ZrGe2S5Te (Cm)

This crystal was built from Hf3S5Te (P31m; itself made from HfS2 by substitution) by replacing Hf by Ge, then replacing 33.3% of the Ge by Zr in an ordered pattern.

Method
The geometry is from r2SCAN+rVV10 (our DFT code, 500 eV cutoff) under symmetry constraints. Single-point runs followed with the hybrid HSE06 (our DFT code).

Computing times, on virtual CPUs of a shared AMD EPYC server
Method | k-points | One run
r2SCAN+rVV10 (our DFT code) | 6×6×5 | 2 min on 1 CPU
r2SCAN+SOC (our DFT code) | 6×6×5 | 1.9 min on 2 CPUs
HISS (our DFT code) | 3×3×3 | 73 s on 1 CPU
HSE06 (our DFT code) | 3×3×3 | 93 s on 1 CPU
One run is the wall time to compute the 9-atom cell from scratch, at fixed geometry with those k-points, plus any analysis of its bands, orbitals and charges, which differs between methods. Semilocal runs correct the energies, forces and stresses of HSE06 (our DFT code) for a coarse k-mesh, and a single run's time leaves them out.

Spin-orbit coupling is left out of the properties listed below, though the crystal holds Te. The formation energy's elemental references include the S8 molecule. The HSE06 k-mesh is coarse, which can put its gap about 0.05 eV off.

Structure
The crystal is monoclinic (Cm). Its primitive cell in JSON:
{"lattice_angstrom": [[6.6004, 0.0, 0.189], [-3.3002, 5.3082, -0.0945], [0.2117, 0.0, 6.0367]], "species": ["S", "S", "S", "S", "S", "Te", "Zr", "Ge", "Ge"], "fractional": [[0.6852, 0.0, 0.2212], [0.3299, 0.666, 0.7641], [0.4013, 0.3817, 0.2524], [0.0196, 0.6183, 0.2524], [0.664, 0.334, 0.7641], [0.0048, 0.0, 0.7427], [0.3419, 0.0, 0.0704], [0.9499, 0.3466, 0.9664], [0.6033, 0.6534, 0.9664]]}

Properties
Band gap (eV): r2SCAN+rVV10 gives 0.75, HSE06 gives 1.16
Formation energy (eV/atom): r2SCAN+rVV10 gives −0.692
Volume per atom (Å³): r2SCAN+rVV10 gives 23.48

In r2SCAN+rVV10 the gap is indirect; the valence edge is mainly S p and Te p. LDA in the program VASP disagrees on the band gap, giving 0.15 eV. rVV10 in our DFT code disagrees on the band gap, giving 0.29 eV.

Stability
At 0 K, r2SCAN+rVV10 finds no imaginary vibration at the zone centre. Its r2SCAN+rVV10 energy of mixing from Ge3S5Te and Zr3S5Te in the P31m structure is +52 meV/atom.